Relaxed structures: La3Sn

In La3Sn, every Sn atom was replaced by Mg or Pb. Each began in the structure of La3Sn, and the atoms and the lattice relaxed within its symmetry.

La3Mg (Pm-3m), relaxed in PBEsol (VASP):
{"group": "Pm-3m", "cell": {"a": 5.024}, "sites": [["La", "3c", 0, 0.5, 0.5], ["Mg", "1a", 0, 0, 0]]}
